Relaxed structures: MgZn2S2Te

Films of MgZn2S2Te with (100) faces were cut to different thicknesses. Each has the bulk's composition, and bare surfaces. Indices refer to the conventional cell of the ordered crystal (Imm2). On the tetragonal axes of the simpler crystal in which Mg and Zn aren't told apart, (100) is of the type {100}. The in-plane lattice was held at the bulk's, and all atoms relaxed.

MgZn2S2Te (Imm2), relaxed in HSE06:
{"group": "Imm2", "cell": {"a": 4.048, "b": 4.097, "c": 17.234}, "sites": [["Mg", "2a", 0, 0, 0.9835], ["S", "2b", 0, 0.5, 0.2584], ["S", "2b", 0, 0.5, 0.9044], ["Te", "2b", 0, 0.5, 0.5901], ["Zn", "2a", 0, 0, 0.33], ["Zn", "2a", 0, 0, 0.6835]]}

MgZn2S2Te (Imm2), relaxed in r2SCAN+D4:
{"group": "Imm2", "cell": {"a": 4.018, "b": 4.071, "c": 17.078}, "sites": [["Mg", "2a", 0, 0, 0.9833], ["S", "2b", 0, 0.5, 0.2586], ["S", "2b", 0, 0.5, 0.9036], ["Te", "2b", 0, 0.5, 0.5908], ["Zn", "2a", 0, 0, 0.3296], ["Zn", "2a", 0, 0, 0.6842]]}

The (100) surface of MgZn2S2Te (Imm2), 4.0 Å film, relaxed in HSE06:
12
Lattice="17.2342 0 0 0 4.0973 0 0 0 15.0006" pbc="T T F"
Te 1.666 0 5.109
Zn 2.754 2.049 6.197
S 7.607 0 7.022
Mg 16.999 0 7.066
S 12.968 0 7.216
Zn 5.401 0 7.466
Zn 14.018 2.049 7.535
S 4.351 2.049 7.785
Mg 8.382 2.049 7.935
S 16.224 2.049 7.978
Zn 11.371 0 8.803
Te 10.283 2.049 9.891

The (100) surface of MgZn2S2Te (Imm2), 4.0 Å film, relaxed in PBEsol:
12
Lattice="17.1044 0 0 0 4.0602 0 0 0 15.0006" pbc="T T F"
Te 1.69 0 5.14
Zn 2.74 2.03 6.256
S 7.525 0 6.978
Mg 16.865 0 7.072
S 12.866 0 7.163
Zn 5.351 0 7.48
Zn 13.904 2.03 7.52
S 4.313 2.03 7.838
Mg 8.313 2.03 7.929
S 16.077 2.03 8.022
Zn 11.293 0 8.745
Te 10.243 2.03 9.86

The (100) surface of MgZn2S2Te (Imm2), 4.0 Å film, relaxed in r2SCAN:
12
Lattice="17.1483 0 0 0 4.085 0 0 0 15.0006" pbc="T T F"
Te 1.685 0 5.138
Zn 2.745 2.042 6.235
S 7.55 0 7.002
Mg 16.912 0 7.083
S 12.902 0 7.183
Zn 5.363 0 7.477
Zn 13.937 2.042 7.523
S 4.328 2.042 7.818
Mg 8.338 2.042 7.918
S 16.124 2.042 7.999
Zn 11.319 0 8.765
Te 10.259 2.042 9.863

The (100) surface of MgZn2S2Te (Imm2), 4.0 Å film, relaxed in r2SCAN+D4:
12
Lattice="17.0781 0 0 0 4.071 0 0 0 15.0006" pbc="T T F"
Te 1.672 0 5.112
Zn 2.732 2.035 6.217
S 7.529 0 6.995
Mg 16.85 0 7.075
S 12.841 0 7.191
Zn 5.342 0 7.468
Zn 13.881 2.035 7.533
S 4.302 2.035 7.81
Mg 8.311 2.035 7.926
S 16.068 2.035 8.005
Zn 11.271 0 8.784
Te 10.211 2.035 9.888

The (100) surface of MgZn2S2Te (Imm2), 6.0 Å film, relaxed in HSE06:
18
Lattice="17.2342 0 0 0 4.0973 0 0 0 17.0013" pbc="T T F"
Te 1.554 0 6.112
S 6.977 0 6.456
S 13.177 0 6.497
Mg 8.133 2.049 6.716
Zn 2.854 2.049 6.899
Zn 14.17 2.049 6.923
Mg 0.059 0 8.501
Zn 5.819 0 8.501
Zn 11.924 0 8.501
S 4.516 2.049 8.501
Te 10.253 2.049 8.501
S 15.882 2.049 8.501
Zn 2.854 2.049 10.102
Zn 14.17 2.049 10.078
Mg 8.133 2.049 10.286
S 6.977 0 10.545
S 13.177 0 10.504
Te 1.554 0 10.889

The (100) surface of MgZn2S2Te (Imm2), 6.0 Å film, relaxed in PBEsol:
18
Lattice="17.1044 0 0 0 4.0602 0 0 0 17.0013" pbc="T T F"
Te 1.568 0 6.116
S 6.885 0 6.455
S 13.065 0 6.501
Mg 8.067 2.03 6.742
Zn 2.83 2.03 6.951
Zn 14.04 2.03 6.97
Mg 0.087 0 8.501
Zn 5.786 0 8.501
Zn 11.861 0 8.501
S 4.504 2.03 8.501
Te 10.207 2.03 8.501
S 15.759 2.03 8.501
Zn 14.04 2.03 10.031
Zn 2.83 2.03 10.051
Mg 8.067 2.03 10.259
S 6.885 0 10.547
S 13.065 0 10.5
Te 1.568 0 10.886

The (100) surface of MgZn2S2Te (Imm2), 6.0 Å film, relaxed in r2SCAN:
18
Lattice="17.1483 0 0 0 4.085 0 0 0 17.0013" pbc="T T F"
Te 1.567 0 6.113
S 6.921 0 6.457
S 13.113 0 6.503
Mg 8.085 2.042 6.716
Zn 2.839 2.042 6.923
Zn 14.088 2.042 6.947
Mg 0.068 0 8.501
Zn 5.788 0 8.501
Zn 11.874 0 8.501
S 4.501 2.042 8.501
Te 10.212 2.042 8.501
S 15.803 2.042 8.501
Zn 2.839 2.042 10.079
Zn 14.088 2.042 10.054
Mg 8.085 2.042 10.285
S 6.921 0 10.544
S 13.113 0 10.498
Te 1.567 0 10.889

The (100) surface of MgZn2S2Te (Imm2), 6.0 Å film, relaxed in r2SCAN+D4:
18
Lattice="17.0781 0 0 0 4.071 0 0 0 17.0013" pbc="T T F"
Te 1.554 0 6.108
S 6.884 0 6.453
S 13.06 0 6.5
Mg 8.052 2.035 6.714
Zn 2.828 2.035 6.921
Zn 14.037 2.035 6.946
Mg 0.076 0 8.501
Zn 5.764 0 8.501
Zn 11.831 0 8.501
S 4.481 2.035 8.501
Te 10.169 2.035 8.501
S 15.744 2.035 8.501
Zn 2.828 2.035 10.08
Zn 14.037 2.035 10.055
Mg 8.052 2.035 10.288
S 6.884 0 10.548
S 13.06 0 10.501
Te 1.554 0 10.893

The (100) surface of MgZn2S2Te (Imm2), 8.0 Å film, relaxed in HSE06:
24
Lattice="17.2342 0 0 0 4.0973 0 0 0 19.0019" pbc="T T F"
Te 1.664 0 6.181
S 6.753 0 6.431
S 13.309 0 6.383
Mg 7.904 2.049 6.719
Zn 14.217 2.049 6.977
Zn 2.844 2.049 7.161
Zn 11.836 0 8.176
Te 10.19 2.049 8.238
Mg -0.001 0 8.392
Zn 5.735 0 8.508
S 15.856 2.049 8.601
S 4.481 2.049 8.768
S 13.098 0 10.234
S 7.238 0 10.4
Zn 14.352 2.049 10.494
Mg 8.617 2.049 10.61
Te 1.573 0 10.764
Zn 3.219 2.049 10.825
Zn 11.461 0 11.841
Zn 5.6 0 12.025
Mg 16.521 0 12.283
S 4.692 2.049 12.619
S 15.37 2.049 12.57
Te 10.281 2.049 12.821

The (100) surface of MgZn2S2Te (Imm2), 8.0 Å film, relaxed in PBEsol:
24
Lattice="17.1044 0 0 0 4.0602 0 0 0 19.0019" pbc="T T F"
Te 1.682 0 6.188
S 6.647 0 6.436
S 13.214 0 6.408
Mg 7.819 2.03 6.785
Zn 14.093 2.03 7.046
Zn 2.82 2.03 7.205
Zn 11.768 0 8.195
Te 10.141 2.03 8.248
Mg 0.022 0 8.394
Zn 5.684 0 8.511
S 15.732 2.03 8.637
S 4.453 2.03 8.779
S 13.005 0 10.223
S 7.18 0 10.365
Zn 14.236 2.03 10.491
Mg 8.574 2.03 10.608
Te 1.589 0 10.754
Zn 3.216 2.03 10.807
Zn 11.373 0 11.797
Zn 5.541 0 11.956
Mg 16.371 0 12.217
S 4.662 2.03 12.594
S 15.199 2.03 12.566
Te 10.234 2.03 12.814

The (100) surface of MgZn2S2Te (Imm2), 8.0 Å film, relaxed in r2SCAN:
24
Lattice="17.1483 0 0 0 4.085 0 0 0 19.0019" pbc="T T F"
Te 1.68 0 6.19
S 6.68 0 6.435
S 13.256 0 6.395
Mg 7.841 2.042 6.727
Zn 14.14 2.042 7.008
Zn 2.837 2.042 7.178
Zn 11.786 0 8.179
Te 10.15 2.042 8.219
Mg 0.012 0 8.402
Zn 5.698 0 8.514
S 15.777 2.042 8.616
S 4.459 2.042 8.779
S 13.033 0 10.223
S 7.203 0 10.386
Zn 14.272 2.042 10.488
Mg 8.586 2.042 10.6
Te 1.575 0 10.783
Zn 3.212 2.042 10.823
Zn 11.411 0 11.824
Zn 5.566 0 11.994
Mg 16.415 0 12.275
S 4.682 2.042 12.607
S 15.254 2.042 12.567
Te 10.254 2.042 12.812

The (100) surface of MgZn2S2Te (Imm2), 8.0 Å film, relaxed in r2SCAN+D4:
24
Lattice="17.0781 0 0 0 4.071 0 0 0 19.0019" pbc="T T F"
Te 1.67 0 6.193
S 6.636 0 6.432
S 13.21 0 6.393
Mg 7.802 2.035 6.726
Zn 14.092 2.035 7.014
Zn 2.825 2.035 7.187
Zn 11.741 0 8.174
Te 10.106 2.035 8.216
Mg 0.018 0 8.408
Zn 5.673 0 8.516
S 15.718 2.035 8.627
S 4.44 2.035 8.787
S 12.979 0 10.214
S 7.179 0 10.375
Zn 14.212 2.035 10.486
Mg 8.557 2.035 10.594
Te 1.567 0 10.786
Zn 3.202 2.035 10.828
Zn 11.365 0 11.815
Zn 5.553 0 11.988
Mg 16.341 0 12.276
S 4.671 2.035 12.609
S 15.175 2.035 12.57
Te 10.209 2.035 12.809

The (100) surface of MgZn2S2Te (Imm2), 10.0 Å film, relaxed in HSE06:
30
Lattice="17.2342 0 0 0 4.0973 0 0 0 21.0026" pbc="T T F"
Te 1.605 0 6.036
S 6.88 0 6.442
S 13.136 0 6.526
Mg 8.022 2.049 6.697
Zn 2.809 2.049 6.995
Zn 14.072 2.049 7.017
Mg 17.157 0 8.25
Te 10.206 2.049 8.347
Zn 5.759 0 8.481
Zn 11.846 0 8.482
S 15.799 2.049 8.537
S 4.5 2.049 8.56
Te 1.558 0 10.501
S 7.064 0 10.501
S 13.147 0 10.501
Zn 3.179 2.049 10.501
Mg 8.451 2.049 10.501
Zn 14.462 2.049 10.501
S 4.5 2.049 12.442
Zn 5.759 0 12.522
Zn 11.846 0 12.52
S 15.799 2.049 12.466
Te 10.206 2.049 12.655
Mg 17.157 0 12.753
Zn 2.809 2.049 14.008
Zn 14.072 2.049 13.986
Mg 8.022 2.049 14.306
S 13.136 0 14.476
S 6.88 0 14.561
Te 1.605 0 14.966

The (100) surface of MgZn2S2Te (Imm2), 10.0 Å film, relaxed in PBEsol:
30
Lattice="17.1044 0 0 0 4.0602 0 0 0 21.0026" pbc="T T F"
Te 1.629 0 6.06
S 6.778 0 6.466
S 13.025 0 6.555
Mg 7.944 2.03 6.762
Zn 2.787 2.03 7.063
Zn 13.941 2.03 7.086
Mg 17.04 0 8.255
Te 10.16 2.03 8.365
Zn 5.71 0 8.506
Zn 11.78 0 8.511
S 4.475 2.03 8.591
S 15.67 2.03 8.567
Te 1.561 0 10.501
S 6.993 0 10.501
S 13.057 0 10.501
Zn 3.161 2.03 10.501
Mg 8.395 2.03 10.501
Zn 14.348 2.03 10.501
S 4.475 2.03 12.411
S 15.67 2.03 12.436
Zn 5.71 0 12.497
Zn 11.78 0 12.491
Te 10.16 2.03 12.637
Mg 17.04 0 12.748
Zn 2.787 2.03 13.94
Zn 13.941 2.03 13.917
Mg 7.944 2.03 14.24
S 13.025 0 14.447
S 6.778 0 14.537
Te 1.629 0 14.943

The (100) surface of MgZn2S2Te (Imm2), 10.0 Å film, relaxed in r2SCAN:
30
Lattice="17.1483 0 0 0 4.085 0 0 0 21.0026" pbc="T T F"
Te 1.624 0 6.044
S 6.816 0 6.453
S 13.075 0 6.54
Mg 7.967 2.042 6.71
Zn 2.802 2.042 7.019
Zn 13.99 2.042 7.049
Mg 17.075 0 8.25
Te 10.167 2.042 8.346
Zn 5.723 0 8.493
Zn 11.797 0 8.491
S 4.481 2.042 8.575
S 15.715 2.042 8.551
Te 1.558 0 10.501
S 7.021 0 10.501
S 13.083 0 10.501
Zn 3.164 2.042 10.501
Mg 8.412 2.042 10.501
Zn 14.384 2.042 10.501
S 4.481 2.042 12.427
Zn 5.723 0 12.509
Zn 11.797 0 12.512
S 15.715 2.042 12.452
Te 10.167 2.042 12.657
Mg 17.075 0 12.753
Zn 2.802 2.042 13.984
Zn 13.99 2.042 13.954
Mg 7.967 2.042 14.292
S 6.816 0 14.55
S 13.075 0 14.463
Te 1.624 0 14.958

The (100) surface of MgZn2S2Te (Imm2), 10.0 Å film, relaxed in r2SCAN+D4:
30
Lattice="17.0781 0 0 0 4.071 0 0 0 21.0026" pbc="T T F"
Te 1.615 0 6.048
S 6.778 0 6.454
S 13.021 0 6.543
Mg 7.933 2.035 6.712
Zn 2.793 2.035 7.027
Zn 13.936 2.035 7.055
Mg 17.007 0 8.252
Te 10.124 2.035 8.352
Zn 5.701 0 8.5
Zn 11.752 0 8.497
S 4.464 2.035 8.583
S 15.653 2.035 8.558
Te 1.548 0 10.501
S 6.993 0 10.501
S 13.032 0 10.501
Zn 3.15 2.035 10.501
Mg 8.377 2.035 10.501
Zn 14.327 2.035 10.501
S 4.464 2.035 12.42
S 15.653 2.035 12.445
Zn 5.701 0 12.503
Zn 11.752 0 12.506
Te 10.124 2.035 12.651
Mg 17.007 0 12.75
Zn 13.936 2.035 13.948
Zn 2.793 2.035 13.975
Mg 7.933 2.035 14.29
S 6.778 0 14.548
S 13.021 0 14.46
Te 1.615 0 14.955
